PbSi5C6 (C222)

PbSi5C6 was built from SnSi5C6 (C222; itself made from SiC by substitution) by replacing Sn by Pb.

VASP relaxed the cell in r2SCAN, with PBE PAW potentials (C, Si, Pb_d), a 520 eV cutoff, Gaussian smearing of 0.02 eV. That geometry also served for the hybrid HSE06 (VASP).

Computing times, on virtual CPUs of a shared Intel Xeon server
Method | k-points | One run
r2SCAN (VASP) | 6×6×5 | 5 min on 1 CPU
r2SCAN+rVV10 (VASP) | 6×6×5 | 6.9 min on 1 CPU
RS-DDH (VASP) | 3×3×3 | 6.6 min on 2 CPUs
HSE06 (VASP) | 3×3×3 | 4 min on 4 CPUs
One run is the wall time to compute the 12-atom cell from scratch, at fixed geometry with those k-points, plus any analysis of its bands, orbitals and charges, which differs between methods. One run of RS-DDH (VASP) leaves out the run for its permittivity.

Spin-orbit coupling is left out of the properties listed below, though the crystal holds Pb. The formation energy's elemental references include diamond-cubic C. The thermal expansion is from quasi-harmonic theory to first order, for the perfect crystal. Against 74 measured crystals, r2SCAN's mean coefficient was typically 10% off, and one time in ten 30% or more. PBEsol's was no worse, at 9% and 21%. The phonons were computed in supercells, with k-meshes of their own. The learned potential's expansion is only a rough guide: typically 10% off PBEsol's, and at times a third or more.

The crystal is orthorhombic (C222). Its primitive cell in fractional coordinates:
a, b, c = 7.101, 7.101, 4.503 Å; α, β, γ = 90°, 90°, 143.01°
C 0.1283 0.3159 0.7793
C 0.6841 0.8717 0.2207
C 0.5 0 0.7401
C 0 0.5 0.2599
C 0.8717 0.6841 0.7793
C 0.3159 0.1283 0.2207
Si 0.6717 0.3283 0
Si 0.1699 0.8301 0.5
Si 0 0 0
Si 0.3283 0.6717 0
Si 0.8301 0.1699 0.5
Pb 0.5 0.5 0.5

Method | Band gap (eV) | Formation energy (eV/atom) | Volume per atom (Å³) | Mean linear thermal expansion coefficient at 300 K (10⁻⁶/K)
r2SCAN | 1.88 | 0.026 | 11.38 | 2.86
HSE06 | 2.37 | n/a | n/a | n/a

In r2SCAN the gap is indirect; the valence edge is mainly C p; the conduction edge is mainly Si p and C s.

At 0 K, r2SCAN finds no imaginary vibration at the zone centre. In r2SCAN it is unstable against its elements.